Relaxed structures: In2NP

In In2NP, every In atom was replaced by Al or Ga. Each began in the structure of In2NP, and the atoms and the lattice relaxed within its symmetry.

Ga2NP (R3m), relaxed in PBEsol (VASP):
{"group": "R3m", "cell": {"a": 3.51, "c": 17.481}, "sites": [["Ga", "3a", 0, 0, 0.5128], ["Ga", "3a", 0, 0, 0.9893], ["N", "3a", 0, 0, 0.6245], ["P", "3a", 0, 0, 0.1234]]}
